Hexagonal Na2ThF6 from first principles

Na2ThF6 was built from K2ThF6 (P-62m) by replacing K by Na.

r2SCAN: meta-GGA DFT (our DFT code), gave the structure
HSE06: hybrid DFT (VASP), at the r2SCAN geometry
PBEsol: plane-wave DFT (our DFT code), relaxed for itself
SevenNet-0: machine-learned potential, relaxed for itself

Computing times, on virtual CPUs of a shared Intel Xeon (Granite Rapids) server
Method | k-points | One run
r2SCAN (our DFT code) | 5×5×7 | 42 s on 1 CPU
PBEsol (our DFT code) | 5×5×7 | 26 s on 1 CPU
HSE06 (VASP) | 3×3×4 | not given
SevenNet-0 | n/a | under 1 s on 1 CPU
One run is the wall time to compute the 9-atom cell from scratch, at fixed geometry with those k-points, plus any analysis of its bands, orbitals and charges, which differs between methods.

Spin-orbit coupling is left out of the properties listed below, though the crystal holds Th.

The crystal is hexagonal (P-62m). Its primitive cell in extended XYZ format, in Å:
9
Lattice="5.9472 0 0 -2.9736 5.1505 0 0 0 3.822" pbc="T T T"
F -0.753 1.304 1.911
F 2.221 3.847 1.911
F 1.505 0 1.911
F 3.672 0 0
F 1.138 1.97 0
F -1.836 3.18 0
Na 0 3.434 1.911
Na 2.974 1.717 1.911
Th 0 0 0

Property | r2SCAN | HSE06 | PBEsol | SevenNet-0
Band gap (eV) | 7.32 | 9.12 | 6.67 | n/a
Formation energy (eV/atom) | −3.836 | n/a | −3.551 | −3.534
Volume per atom (Å³) | 13.01 | n/a | 13.10 | 13.62
Bulk modulus (GPa) | 60 | n/a | 55 | 50
Harmonic-mean hole mass (m_e) | 2.54 | n/a | 2.50 | n/a
Mean electronic permittivity | 2.29 | n/a | 2.40 | n/a
Shear modulus (GPa) | 25 | n/a | 23 | 21
Debye temperature from elasticity (K) | 302 | n/a | 287 | 275
Highest TO phonon at Γ (cm⁻¹) | 461 | n/a | 455 | 443

In r2SCAN the gap is nearly direct; the valence edge is mainly F p; the conduction edge is mainly Th f.

At 0 K, r2SCAN finds it unstable, with imaginary vibration at the zone centre (down to 56i cm⁻¹).